Relaxed structures: Sc2In3AlN6

The Al and Sc atoms of Sc2In3AlN6 were arranged in different patterns on the sites that they share. All patterns used one cell of 24 atoms with 6 of these sites, and the atoms and the lattice relaxed.

Sc2In3AlN6 (Pmmm), relaxed in r2SCAN (VASP):
{"group": "Pmmm", "cell": {"a": 3.186, "b": 4.582, "c": 9.563}, "sites": [["Al", "1h", 0.5, 0.5, 0.5], ["In", "1a", 0, 0, 0], ["In", "2q", 0, 0, 0.3374], ["N", "1d", 0.5, 0, 0.5], ["N", "1e", 0, 0.5, 0], ["N", "2r", 0, 0.5, 0.3483], ["N", "2s", 0.5, 0, 0.1684], ["Sc", "2t", 0.5, 0.5, 0.1719]]}

Sc2In3AlN6 (Pmmm), relaxed in PBE (Quantum ESPRESSO):
{"group": "Pmmm", "cell": {"a": 3.204, "b": 4.611, "c": 9.606}, "sites": [["Al", "1h", 0.5, 0.5, 0.5], ["In", "1a", 0, 0, 0], ["In", "2q", 0, 0, 0.3369], ["N", "1d", 0.5, 0, 0.5], ["N", "1e", 0, 0.5, 0], ["N", "2r", 0, 0.5, 0.3473], ["N", "2s", 0.5, 0, 0.1682], ["Sc", "2t", 0.5, 0.5, 0.1715]]}

Sc2In3AlN6 (Fmmm), Fmmm order with 67% unlike pairs, unstable to distortion according to a learned potential, relaxed in PBE (Quantum ESPRESSO):
{"group": "Fmmm", "cell": {"a": 6.455, "b": 9.094, "c": 19.36}, "sites": [["Al", "8i", 0, 0, 0.1631], ["In", "8f", 0.25, 0.25, 0.25], ["In", "16j", 0.25, 0.25, 0.0841], ["N", "8d", 0.25, 0, 0.25], ["N", "8h", 0, 0.2484, 0.5], ["N", "16m", 0, 0.2312, 0.1669], ["N", "16n", 0.2453, 0, 0.0863], ["Sc", "4a", 0, 0, 0], ["Sc", "4b", 0, 0, 0.5], ["Sc", "8i", 0, 0, 0.3296]]}

Sc2In3AlN6 (Fmmm), Fmmm order with 50% unlike pairs, relaxed in r2SCAN (VASP):
{"group": "Fmmm", "cell": {"a": 6.406, "b": 9.058, "c": 19.235}, "sites": [["Al", "8i", 0, 0, 0.0795], ["In", "8e", 0.25, 0.25, 0], ["In", "16j", 0.25, 0.25, 0.1657], ["N", "8c", 0, 0.25, 0.25], ["N", "8g", 0.2358, 0, 0], ["N", "16m", 0, 0.2346, 0.0829], ["N", "16n", 0.2466, 0, 0.1633], ["Sc", "8i", 0, 0, 0.2468], ["Sc", "8i", 0, 0, 0.4162]]}

Sc2In3AlN6 (Fmmm), Fmmm order with 50% unlike pairs, relaxed in PBE (Quantum ESPRESSO):
{"group": "Fmmm", "cell": {"a": 6.439, "b": 9.112, "c": 19.336}, "sites": [["Al", "8i", 0, 0, 0.0795], ["In", "8e", 0.25, 0.25, 0], ["In", "16j", 0.25, 0.25, 0.1658], ["N", "8c", 0, 0.25, 0.25], ["N", "8g", 0.2379, 0, 0], ["N", "16m", 0, 0.2339, 0.083], ["N", "16n", 0.2482, 0, 0.1637], ["Sc", "8i", 0, 0, 0.2467], ["Sc", "8i", 0, 0, 0.4159]]}
